Relaxed structures: SnSi5N8

In SnSi5N8, every Si atom was replaced by Ge, Zr or Hf. Each began in the structure of SnSi5N8, and the atoms and the lattice relaxed within its symmetry.

SnSi5N8 (F-43m), relaxed in rev-vdW-DF2 (VASP):
{"group": "F-43m", "cell": {"a": 8.018}, "sites": [["N", "16e", 0.1076, 0.1076, 0.1076], ["N", "16e", 0.1325, 0.1325, 0.6325], ["Si", "4b", 0, 0, 0.5], ["Si", "16e", 0.1236, 0.1236, 0.8764], ["Sn", "4c", 0.25, 0.25, 0.25]]}

SnGe5N8 (F-43m), relaxed in HSE06 (our DFT code):
{"group": "F-43m", "cell": {"a": 8.341}, "sites": [["Ge", "4b", 0, 0, 0.5], ["Ge", "16e", 0.1242, 0.1242, 0.8758], ["N", "16e", 0.1109, 0.1109, 0.1109], ["N", "16e", 0.1332, 0.1332, 0.6332], ["Sn", "4c", 0.25, 0.25, 0.25]]}

SnGe5N8 (F-43m), relaxed in PBEsol (our DFT code):
{"group": "F-43m", "cell": {"a": 8.383}, "sites": [["Ge", "4b", 0, 0, 0.5], ["Ge", "16e", 0.1242, 0.1242, 0.8758], ["N", "16e", 0.1108, 0.1108, 0.1108], ["N", "16e", 0.1333, 0.1333, 0.6333], ["Sn", "4c", 0.25, 0.25, 0.25]]}

SnGe5N8 (F-43m), relaxed in rev-vdW-DF2 (VASP):
{"group": "F-43m", "cell": {"a": 8.482}, "sites": [["Ge", "4b", 0, 0, 0.5], ["Ge", "16e", 0.1242, 0.1242, 0.8758], ["N", "16e", 0.111, 0.111, 0.111], ["N", "16e", 0.1335, 0.1335, 0.6335], ["Sn", "4c", 0.25, 0.25, 0.25]]}

Zr5SnN8 (F-43m), relaxed in HSE06 (our DFT code):
{"group": "F-43m", "cell": {"a": 9.094}, "sites": [["N", "16e", 0.1174, 0.1174, 0.1174], ["N", "16e", 0.1333, 0.1333, 0.6333], ["Sn", "4c", 0.25, 0.25, 0.25], ["Zr", "4b", 0, 0, 0.5], ["Zr", "16e", 0.1255, 0.1255, 0.8745]]}

Zr5SnN8 (F-43m), relaxed in PBEsol (our DFT code):
{"group": "F-43m", "cell": {"a": 9.081}, "sites": [["N", "16e", 0.1171, 0.1171, 0.1171], ["N", "16e", 0.1334, 0.1334, 0.6334], ["Sn", "4c", 0.25, 0.25, 0.25], ["Zr", "4b", 0, 0, 0.5], ["Zr", "16e", 0.1255, 0.1255, 0.8745]]}

Zr5SnN8 (F-43m), relaxed in r2SCAN (our DFT code):
{"group": "F-43m", "cell": {"a": 9.128}, "sites": [["N", "16e", 0.1174, 0.1174, 0.1174], ["N", "16e", 0.1334, 0.1334, 0.6334], ["Sn", "4c", 0.25, 0.25, 0.25], ["Zr", "4b", 0, 0, 0.5], ["Zr", "16e", 0.1255, 0.1255, 0.8745]]}

Zr5SnN8 (F-43m), relaxed in rev-vdW-DF2 (VASP):
{"group": "F-43m", "cell": {"a": 9.135}, "sites": [["N", "16e", 0.1168, 0.1168, 0.1168], ["N", "16e", 0.1333, 0.1333, 0.6333], ["Sn", "4c", 0.25, 0.25, 0.25], ["Zr", "4b", 0, 0, 0.5], ["Zr", "16e", 0.1255, 0.1255, 0.8745]]}

Hf5SnN8 (F-43m), relaxed in HSE06 (our DFT code):
{"group": "F-43m", "cell": {"a": 9.042}, "sites": [["Hf", "4b", 0, 0, 0.5], ["Hf", "16e", 0.1255, 0.1255, 0.8745], ["N", "16e", 0.1169, 0.1169, 0.1169], ["N", "16e", 0.1331, 0.1331, 0.6331], ["Sn", "4c", 0.25, 0.25, 0.25]]}

Hf5SnN8 (F-43m), relaxed in PBEsol (our DFT code):
{"group": "F-43m", "cell": {"a": 9.013}, "sites": [["Hf", "4b", 0, 0, 0.5], ["Hf", "16e", 0.1254, 0.1254, 0.8746], ["N", "16e", 0.1166, 0.1166, 0.1166], ["N", "16e", 0.133, 0.133, 0.633], ["Sn", "4c", 0.25, 0.25, 0.25]]}

Hf5SnN8 (F-43m), relaxed in r2SCAN (our DFT code):
{"group": "F-43m", "cell": {"a": 9.046}, "sites": [["Hf", "4b", 0, 0, 0.5], ["Hf", "16e", 0.1255, 0.1255, 0.8745], ["N", "16e", 0.1167, 0.1167, 0.1167], ["N", "16e", 0.133, 0.133, 0.633], ["Sn", "4c", 0.25, 0.25, 0.25]]}

Hf5SnN8 (F-43m), relaxed in rev-vdW-DF2 (VASP):
{"group": "F-43m", "cell": {"a": 9.045}, "sites": [["Hf", "4b", 0, 0, 0.5], ["Hf", "16e", 0.1255, 0.1255, 0.8745], ["N", "16e", 0.116, 0.116, 0.116], ["N", "16e", 0.133, 0.133, 0.633], ["Sn", "4c", 0.25, 0.25, 0.25]]}

SnGe5N8 (F-43m), held on the lattice of SnSi5N8, relaxed in HSE06 (our DFT code):
{"group": "F-43m", "cell": {"a": 7.948}, "sites": [["Ge", "4b", 0, 0, 0.5], ["Ge", "16e", 0.1247, 0.1247, 0.8753], ["N", "16e", 0.1114, 0.1114, 0.1114], ["N", "16e", 0.1322, 0.1322, 0.6322], ["Sn", "4c", 0.25, 0.25, 0.25]]}

SnGe5N8 (F-43m), held on the lattice of SnSi5N8, relaxed in PBEsol (our DFT code):
{"group": "F-43m", "cell": {"a": 7.981}, "sites": [["Ge", "4b", 0, 0, 0.5], ["Ge", "16e", 0.1248, 0.1248, 0.8752], ["N", "16e", 0.1113, 0.1113, 0.1113], ["N", "16e", 0.1322, 0.1322, 0.6322], ["Sn", "4c", 0.25, 0.25, 0.25]]}

SnGe5N8 (F-43m), held on the lattice of SnSi5N8, relaxed in r2SCAN (our DFT code):
{"group": "F-43m", "cell": {"a": 7.972}, "sites": [["Ge", "4b", 0, 0, 0.5], ["Ge", "16e", 0.1246, 0.1246, 0.8753], ["N", "16e", 0.1113, 0.1113, 0.1113], ["N", "16e", 0.1322, 0.1322, 0.6322], ["Sn", "4c", 0.25, 0.25, 0.25]]}

SnGe5N8 (F-43m), held on the lattice of SnSi5N8, relaxed in rev-vdW-DF2 (VASP):
{"group": "F-43m", "cell": {"a": 8.018}, "sites": [["Ge", "4b", 0, 0, 0.5], ["Ge", "16e", 0.1248, 0.1248, 0.8752], ["N", "16e", 0.1118, 0.1118, 0.1118], ["N", "16e", 0.1322, 0.1322, 0.6322], ["Sn", "4c", 0.25, 0.25, 0.25]]}
